Computed properties of WVC2 (P-3m1)

WVC2 was derived from MoVC2 (P-3m1; itself made from MoN by substitution) by replacing Mo by W.

We optimised the atoms and lattice with plane-wave PBEsol, keeping the symmetry. For comparison we relaxed it with the machine-learned potential MACE-MPA-0.

Computing times, on virtual CPUs of a shared Intel Xeon (Granite Rapids) server
Method | k-points | One run
PBEsol | 14×14×7 | 17 s on 1 CPU
r2SCAN | 14×14×7 | 17 s on 1 CPU
MACE-MPA-0 | n/a | under 1 s on 1 CPU
One run is the wall time to compute the 4-atom cell from scratch, at fixed geometry with those k-points, plus any analysis of its bands, orbitals and charges, which differs between methods.

The formation energy's elemental references include diamond-cubic C. The plasma energy is the unscreened one, from the bands' slopes on the Fermi surface, which was sampled on a fine grid of its own, and not on the k-mesh. It is not the plasmon's energy, which is shifted by transitions between bands. Among metals that have been measured, Drude fits to optical data mostly come within 10% of such values for simple and noble metals. They are up to about 40% lower for transition metals and their compounds, and lower still for strongly correlated ones. The mean over directions is a root mean square. Spin-orbit coupling can matter with W: in tests on metals with 5d elements, it lowered the plasma energy by 5% typically and 17% at most. The resistivity is only the part that phonons cause in a perfect, ordered crystal, by the Boltzmann equation with harmonic phonons and no thermal expansion. In tests, half of 39 compounds measured 1.2 to 2 times PBEsol's, in part from their defects. A third measured more, carbides often several times as much, and a few somewhat less. Spin-orbit coupling is left out, and can matter with W: in tests with Ta, W, Re, Ir and Pt, leaving it out put the resistivity 4 to 36% low. The mean over directions is the inverse of the mean conductivity, and is near a polycrystal's value.

Property | PBEsol | MACE-MPA-0
Formation energy (eV/atom) | −0.138 | −0.167
Volume per atom (Å³) | 9.77 | 10.05
Resistivity from phonons at 300 K (mean over directions), in μΩ cm | 28.5 | n/a
Drude plasma energy (mean over directions), in eV | 5.03 | n/a

It has no band gap in PBEsol, and the states at the Fermi level are mainly V d and W d.

At 0 K, PBEsol finds no imaginary vibration in a supercell of 72 atoms.

The crystal is trigonal (P-3m1). Its primitive cell in JSON:
{"lattice_angstrom": [[2.8777, 0.0, 0.0], [-1.4389, 2.4922, 0.0], [0.0, 0.0, 5.4501]], "species": ["C", "C", "V", "W"], "fractional": [[0.6667, 0.3333, 0.2607], [0.3333, 0.6667, 0.7393], [0.0, 0.0, 0.5], [0.0, 0.0, 0.0]]}